Relaxed structures: V2TiSiC4

A uniaxial stress strained V2TiSiC4 along [0001]. Positive strain is tensile. Indices refer to the conventional cell of the ordered crystal (P3m1). The atoms and the rest of the lattice relaxed, so that the only stress is the imposed one.

V2TiSiC4 (P3m1), relaxed in WC (GPAW):
{"group": "P3m1", "cell": {"a": 3.169, "c": 10.497}, "sites": [["C", "1a", 0, 0, 0.006], ["C", "1a", 0, 0, 0.4897], ["C", "1b", "1/3", "2/3", 0.243], ["C", "1c", "2/3", "1/3", 0.7619], ["Si", "1a", 0, 0, 0.1905], ["Ti", "1a", 0, 0, 0.6877], ["V", "1b", "1/3", "2/3", 0.4355], ["V", "1c", "2/3", "1/3", 0.9377]]}

V2TiSiC4 (P3m1), relaxed in MS-PBEl (VASP):
{"group": "P3m1", "cell": {"a": 3.192, "c": 10.599}, "sites": [["C", "1a", 0, 0, 0.0079], ["C", "1a", 0, 0, 0.4888], ["C", "1b", "1/3", "2/3", 0.2418], ["C", "1c", "2/3", "1/3", 0.7626], ["Si", "1a", 0, 0, 0.1907], ["Ti", "1a", 0, 0, 0.6865], ["V", "1b", "1/3", "2/3", 0.435], ["V", "1c", "2/3", "1/3", 0.9387]]}

V2TiSiC4 (P3m1), relaxed in LDA (CP2K):
{"group": "P3m1", "cell": {"a": 3.136, "c": 10.401}, "sites": [["C", "1a", 0, 0, 0.0064], ["C", "1a", 0, 0, 0.4898], ["C", "1b", "1/3", "2/3", 0.243], ["C", "1c", "2/3", "1/3", 0.7616], ["Si", "1a", 0, 0, 0.1906], ["Ti", "1a", 0, 0, 0.6875], ["V", "1b", "1/3", "2/3", 0.4355], ["V", "1c", "2/3", "1/3", 0.9377]]}

V2TiSiC4 (P3m1), +0.75% uniaxial strain along [0001], relaxed in r2SCAN (our DFT code):
{"group": "P3m1", "cell": {"a": 3.171, "c": 10.61}, "sites": [["C", "1a", 0, 0, 0.0071], ["C", "1a", 0, 0, 0.4892], ["C", "1b", "1/3", "2/3", 0.2422], ["C", "1c", "2/3", "1/3", 0.7633], ["Si", "1a", 0, 0, 0.1899], ["Ti", "1a", 0, 0, 0.6874], ["V", "1b", "1/3", "2/3", 0.4349], ["V", "1c", "2/3", "1/3", 0.938]]}

V2TiSiC4 (P3m1), +0.75% uniaxial strain along [0001], relaxed in PBEsol (our DFT code):
{"group": "P3m1", "cell": {"a": 3.156, "c": 10.552}, "sites": [["C", "1a", 0, 0, 0.0066], ["C", "1a", 0, 0, 0.4898], ["C", "1b", "1/3", "2/3", 0.2432], ["C", "1c", "2/3", "1/3", 0.7624], ["Si", "1a", 0, 0, 0.1904], ["Ti", "1a", 0, 0, 0.6871], ["V", "1b", "1/3", "2/3", 0.4349], ["V", "1c", "2/3", "1/3", 0.9376]]}

V2TiSiC4 (P3m1), +0.75% uniaxial strain along [0001], relaxed in WC (GPAW):
{"group": "P3m1", "cell": {"a": 3.162, "c": 10.575}, "sites": [["C", "1a", 0, 0, 0.0066], ["C", "1a", 0, 0, 0.4901], ["C", "1b", "1/3", "2/3", 0.243], ["C", "1c", "2/3", "1/3", 0.7624], ["Si", "1a", 0, 0, 0.1903], ["Ti", "1a", 0, 0, 0.6872], ["V", "1b", "1/3", "2/3", 0.4348], ["V", "1c", "2/3", "1/3", 0.9375]]}

V2TiSiC4 (P3m1), +0.75% uniaxial strain along [0001], relaxed in MS-PBEl (VASP):
{"group": "P3m1", "cell": {"a": 3.185, "c": 10.68}, "sites": [["C", "1a", 0, 0, 0.0085], ["C", "1a", 0, 0, 0.4894], ["C", "1b", "1/3", "2/3", 0.2418], ["C", "1c", "2/3", "1/3", 0.763], ["Si", "1a", 0, 0, 0.1905], ["Ti", "1a", 0, 0, 0.6862], ["V", "1b", "1/3", "2/3", 0.4343], ["V", "1c", "2/3", "1/3", 0.9384]]}

V2TiSiC4 (P3m1), +0.75% uniaxial strain along [0001], relaxed in HSE06 (our DFT code):
{"group": "P3m1", "cell": {"a": 3.158, "c": 10.542}, "sites": [["C", "1a", 0, 0, 0.0063], ["C", "1a", 0, 0, 0.488], ["C", "1b", "1/3", "2/3", 0.2429], ["C", "1c", "2/3", "1/3", 0.7638], ["Si", "1a", 0, 0, 0.1908], ["Ti", "1a", 0, 0, 0.6869], ["V", "1b", "1/3", "2/3", 0.4358], ["V", "1c", "2/3", "1/3", 0.9374]]}

V2TiSiC4 (P3m1), +0.75% uniaxial strain along [0001], relaxed in LDA (CP2K):
{"group": "P3m1", "cell": {"a": 3.128, "c": 10.48}, "sites": [["C", "1a", 0, 0, 0.007], ["C", "1a", 0, 0, 0.4902], ["C", "1b", "1/3", "2/3", 0.243], ["C", "1c", "2/3", "1/3", 0.7621], ["Si", "1a", 0, 0, 0.1905], ["Ti", "1a", 0, 0, 0.687], ["V", "1b", "1/3", "2/3", 0.4348], ["V", "1c", "2/3", "1/3", 0.9374]]}

V2TiSiC4 (P3m1), +1.5% uniaxial strain along [0001], relaxed in r2SCAN (our DFT code):
{"group": "P3m1", "cell": {"a": 3.165, "c": 10.689}, "sites": [["C", "1a", 0, 0, 0.0076], ["C", "1a", 0, 0, 0.4896], ["C", "1b", "1/3", "2/3", 0.2422], ["C", "1c", "2/3", "1/3", 0.7637], ["Si", "1a", 0, 0, 0.1898], ["Ti", "1a", 0, 0, 0.687], ["V", "1b", "1/3", "2/3", 0.4343], ["V", "1c", "2/3", "1/3", 0.9378]]}

V2TiSiC4 (P3m1), +1.5% uniaxial strain along [0001], relaxed in PBEsol (our DFT code):
{"group": "P3m1", "cell": {"a": 3.149, "c": 10.631}, "sites": [["C", "1a", 0, 0, 0.0072], ["C", "1a", 0, 0, 0.4903], ["C", "1b", "1/3", "2/3", 0.2432], ["C", "1c", "2/3", "1/3", 0.7629], ["Si", "1a", 0, 0, 0.1903], ["Ti", "1a", 0, 0, 0.6867], ["V", "1b", "1/3", "2/3", 0.4342], ["V", "1c", "2/3", "1/3", 0.9373]]}

V2TiSiC4 (P3m1), +1.5% uniaxial strain along [0001], relaxed in WC (GPAW):
{"group": "P3m1", "cell": {"a": 3.155, "c": 10.654}, "sites": [["C", "1a", 0, 0, 0.0073], ["C", "1a", 0, 0, 0.4905], ["C", "1b", "1/3", "2/3", 0.243], ["C", "1c", "2/3", "1/3", 0.7629], ["Si", "1a", 0, 0, 0.1901], ["Ti", "1a", 0, 0, 0.6868], ["V", "1b", "1/3", "2/3", 0.4342], ["V", "1c", "2/3", "1/3", 0.9373]]}

V2TiSiC4 (P3m1), +1.5% uniaxial strain along [0001], relaxed in MS-PBEl (VASP):
{"group": "P3m1", "cell": {"a": 3.178, "c": 10.76}, "sites": [["C", "1a", 0, 0, 0.009], ["C", "1a", 0, 0, 0.4899], ["C", "1b", "1/3", "2/3", 0.2417], ["C", "1c", "2/3", "1/3", 0.7635], ["Si", "1a", 0, 0, 0.1902], ["Ti", "1a", 0, 0, 0.686], ["V", "1b", "1/3", "2/3", 0.4335], ["V", "1c", "2/3", "1/3", 0.9382]]}

V2TiSiC4 (P3m1), +1.5% uniaxial strain along [0001], relaxed in HSE06 (our DFT code):
{"group": "P3m1", "cell": {"a": 3.151, "c": 10.621}, "sites": [["C", "1a", 0, 0, 0.0068], ["C", "1a", 0, 0, 0.4884], ["C", "1b", "1/3", "2/3", 0.2429], ["C", "1c", "2/3", "1/3", 0.7642], ["Si", "1a", 0, 0, 0.1906], ["Ti", "1a", 0, 0, 0.6865], ["V", "1b", "1/3", "2/3", 0.4353], ["V", "1c", "2/3", "1/3", 0.9372]]}

V2TiSiC4 (P3m1), +1.5% uniaxial strain along [0001], relaxed in LDA (CP2K):
{"group": "P3m1", "cell": {"a": 3.121, "c": 10.558}, "sites": [["C", "1a", 0, 0, 0.0076], ["C", "1a", 0, 0, 0.4907], ["C", "1b", "1/3", "2/3", 0.243], ["C", "1c", "2/3", "1/3", 0.7625], ["Si", "1a", 0, 0, 0.1903], ["Ti", "1a", 0, 0, 0.6865], ["V", "1b", "1/3", "2/3", 0.4342], ["V", "1c", "2/3", "1/3", 0.9372]]}

V2TiSiC4 (P3m1), +2.25% uniaxial strain along [0001], relaxed in r2SCAN (our DFT code):
{"group": "P3m1", "cell": {"a": 3.159, "c": 10.768}, "sites": [["C", "1a", 0, 0, 0.0081], ["C", "1a", 0, 0, 0.49], ["C", "1b", "1/3", "2/3", 0.2421], ["C", "1c", "2/3", "1/3", 0.7641], ["Si", "1a", 0, 0, 0.1896], ["Ti", "1a", 0, 0, 0.6868], ["V", "1b", "1/3", "2/3", 0.4337], ["V", "1c", "2/3", "1/3", 0.9376]]}

V2TiSiC4 (P3m1), +2.25% uniaxial strain along [0001], relaxed in PBEsol (our DFT code):
{"group": "P3m1", "cell": {"a": 3.142, "c": 10.71}, "sites": [["C", "1a", 0, 0, 0.0077], ["C", "1a", 0, 0, 0.4907], ["C", "1b", "1/3", "2/3", 0.2432], ["C", "1c", "2/3", "1/3", 0.7633], ["Si", "1a", 0, 0, 0.1901], ["Ti", "1a", 0, 0, 0.6863], ["V", "1b", "1/3", "2/3", 0.4336], ["V", "1c", "2/3", "1/3", 0.9371]]}

V2TiSiC4 (P3m1), +2.25% uniaxial strain along [0001], relaxed in WC (GPAW):
{"group": "P3m1", "cell": {"a": 3.148, "c": 10.733}, "sites": [["C", "1a", 0, 0, 0.0078], ["C", "1a", 0, 0, 0.4909], ["C", "1b", "1/3", "2/3", 0.243], ["C", "1c", "2/3", "1/3", 0.7633], ["Si", "1a", 0, 0, 0.19], ["Ti", "1a", 0, 0, 0.6864], ["V", "1b", "1/3", "2/3", 0.4336], ["V", "1c", "2/3", "1/3", 0.937]]}

V2TiSiC4 (P3m1), +2.25% uniaxial strain along [0001], relaxed in MS-PBEl (VASP):
{"group": "P3m1", "cell": {"a": 3.172, "c": 10.839}, "sites": [["C", "1a", 0, 0, 0.0096], ["C", "1a", 0, 0, 0.4903], ["C", "1b", "1/3", "2/3", 0.2416], ["C", "1c", "2/3", "1/3", 0.764], ["Si", "1a", 0, 0, 0.19], ["Ti", "1a", 0, 0, 0.6858], ["V", "1b", "1/3", "2/3", 0.4326], ["V", "1c", "2/3", "1/3", 0.9381]]}

V2TiSiC4 (P3m1), +2.25% uniaxial strain along [0001], relaxed in HSE06 (our DFT code):
{"group": "P3m1", "cell": {"a": 3.145, "c": 10.699}, "sites": [["C", "1a", 0, 0, 0.0073], ["C", "1a", 0, 0, 0.4888], ["C", "1b", "1/3", "2/3", 0.2429], ["C", "1c", "2/3", "1/3", 0.7646], ["Si", "1a", 0, 0, 0.1904], ["Ti", "1a", 0, 0, 0.6863], ["V", "1b", "1/3", "2/3", 0.4348], ["V", "1c", "2/3", "1/3", 0.937]]}

V2TiSiC4 (P3m1), +2.25% uniaxial strain along [0001], relaxed in LDA (CP2K):
{"group": "P3m1", "cell": {"a": 3.114, "c": 10.636}, "sites": [["C", "1a", 0, 0, 0.0082], ["C", "1a", 0, 0, 0.4911], ["C", "1b", "1/3", "2/3", 0.243], ["C", "1c", "2/3", "1/3", 0.763], ["Si", "1a", 0, 0, 0.1902], ["Ti", "1a", 0, 0, 0.6862], ["V", "1b", "1/3", "2/3", 0.4336], ["V", "1c", "2/3", "1/3", 0.937]]}

V2TiSiC4 (P3m1), +2.25% uniaxial strain along [0001], other dimensions held, relaxed in r2SCAN (our DFT code):
{"group": "P3m1", "cell": {"a": 3.178, "c": 10.768}, "sites": [["C", "1a", 0, 0, 0.0075], ["C", "1a", 0, 0, 0.4897], ["C", "1b", "1/3", "2/3", 0.2421], ["C", "1c", "2/3", "1/3", 0.7639], ["Si", "1a", 0, 0, 0.1895], ["Ti", "1a", 0, 0, 0.6873], ["V", "1b", "1/3", "2/3", 0.4343], ["V", "1c", "2/3", "1/3", 0.9376]]}

V2TiSiC4 (P3m1), +2.25% uniaxial strain along [0001], other dimensions held, relaxed in PBEsol (our DFT code):
{"group": "P3m1", "cell": {"a": 3.163, "c": 10.71}, "sites": [["C", "1a", 0, 0, 0.007], ["C", "1a", 0, 0, 0.4904], ["C", "1b", "1/3", "2/3", 0.2432], ["C", "1c", "2/3", "1/3", 0.7631], ["Si", "1a", 0, 0, 0.1901], ["Ti", "1a", 0, 0, 0.6869], ["V", "1b", "1/3", "2/3", 0.4342], ["V", "1c", "2/3", "1/3", 0.9371]]}

V2TiSiC4 (P3m1), +2.25% uniaxial strain along [0001], other dimensions held, relaxed in WC (GPAW):
{"group": "P3m1", "cell": {"a": 3.169, "c": 10.733}, "sites": [["C", "1a", 0, 0, 0.0071], ["C", "1a", 0, 0, 0.4906], ["C", "1b", "1/3", "2/3", 0.243], ["C", "1c", "2/3", "1/3", 0.7631], ["Si", "1a", 0, 0, 0.1899], ["Ti", "1a", 0, 0, 0.687], ["V", "1b", "1/3", "2/3", 0.4342], ["V", "1c", "2/3", "1/3", 0.9371]]}

V2TiSiC4 (P3m1), +2.25% uniaxial strain along [0001], other dimensions held, relaxed in MS-PBEl (VASP):
{"group": "P3m1", "cell": {"a": 3.191, "c": 10.839}, "sites": [["C", "1a", 0, 0, 0.0089], ["C", "1a", 0, 0, 0.49], ["C", "1b", "1/3", "2/3", 0.2418], ["C", "1c", "2/3", "1/3", 0.7637], ["Si", "1a", 0, 0, 0.1901], ["Ti", "1a", 0, 0, 0.6861], ["V", "1b", "1/3", "2/3", 0.4336], ["V", "1c", "2/3", "1/3", 0.9379]]}

V2TiSiC4 (P3m1), +2.25% uniaxial strain along [0001], other dimensions held, relaxed in HSE06 (our DFT code):
{"group": "P3m1", "cell": {"a": 3.164, "c": 10.699}, "sites": [["C", "1a", 0, 0, 0.0067], ["C", "1a", 0, 0, 0.4885], ["C", "1b", "1/3", "2/3", 0.2429], ["C", "1c", "2/3", "1/3", 0.7645], ["Si", "1a", 0, 0, 0.1904], ["Ti", "1a", 0, 0, 0.6868], ["V", "1b", "1/3", "2/3", 0.4353], ["V", "1c", "2/3", "1/3", 0.937]]}

V2TiSiC4 (P3m1), +2.25% uniaxial strain along [0001], other dimensions held, relaxed in LDA (CP2K):
{"group": "P3m1", "cell": {"a": 3.136, "c": 10.636}, "sites": [["C", "1a", 0, 0, 0.0074], ["C", "1a", 0, 0, 0.4907], ["C", "1b", "1/3", "2/3", 0.243], ["C", "1c", "2/3", "1/3", 0.7627], ["Si", "1a", 0, 0, 0.1901], ["Ti", "1a", 0, 0, 0.6868], ["V", "1b", "1/3", "2/3", 0.4342], ["V", "1c", "2/3", "1/3", 0.937]]}
